Ho3Fe6Zn2 (Im-3m)

The starting structure is that of Gd3Ni6Al2 (Im-3m), with Gd replaced by Ho, Ni replaced by Fe, and Al replaced by Zn.

Method
VASP relaxed the atoms and the lattice in PBE, with PBE PAW potentials (Fe_pv, Zn, Ho_3), a 520 eV cutoff, Gaussian smearing of 0.1 eV and 4×4×4 k-points along the computed cell's own vectors. The spins are collinear and spin–orbit coupling is left out, so no moment has an orbital part. An atom's moment is the part within a sphere round it, so the atoms' moments needn't add up to the cell's. In a test, such moments on V to Ni lay typically 0.2 to 0.4 μB from measured ordered moments. In a test, a search of spin orders like the one below ended with antiparallel spins for three in four known antiferromagnets, and with parallel ones for seven in eight ferromagnets.

Computing times, on virtual CPUs of a shared Intel Xeon server
Method | k-points | Work | Runs | Total CPU time
PBE (VASP) | 4×4×4 | 1 cell of 22 atoms, relaxed | 4 | 8.6 h
A total includes any relaxation, mostly from another method's geometry, and further runs for band edges, spin states, other properties or references, whose cells and meshes can differ.

The 4f electrons of Ho are frozen in the core, as in Ho³⁺, so no computed moment includes theirs. By Hund's rules the free ion has 10 μB, from spin and orbit together, and a crystal's field can lower that. The PBE formation energy is against the pure elements, each relaxed by the same method, and has no fitted corrections. In a test on known compounds, such values lay typically 0.05 eV per atom from measured enthalpies, and over 0.18 in one case of ten. It doesn't show whether the crystal is stable against other compounds.

Structure
The crystal is cubic, Im-3m (No. 229), with a = 8.953 Å. These and the sites are of the conventional cell, and the computed one has 22 atoms.

Element | Site | Position | Spin moment in PBE, without the 4f electrons of Ho (μB)
Fe | 24h | 0, 0.3401, 0.3401 | 2.14
Zn | 8c | 1/4, 1/4, 1/4 | −0.08
Ho | 12e | 0, 0, 0.2840 | −0.29

Results
Net spin moment of the 22-atom cell, without the 4f electrons of Ho: PBE gives 23.03 μB
Formation energy: PBE gives −0.093 eV/atom
Volume: PBE gives 16.31 Å³ per atom

In PBE the state given has parallel spins, and no gap or one of under 0.1 eV. Its spins started with sizes of 3 μB on Fe. The crystal was first relaxed from a start with parallel spins, and two other patterns of signs were then tried at that geometry. The first state is the one given. The nearest other had antiparallel spins that cancel, and lay 192 meV per atom of Fe above it. An order that wasn't tried may lie lower. The relaxation kept the symmetry of the atoms and their starting spins. Any distortions of under 0.02 Å were then averaged out.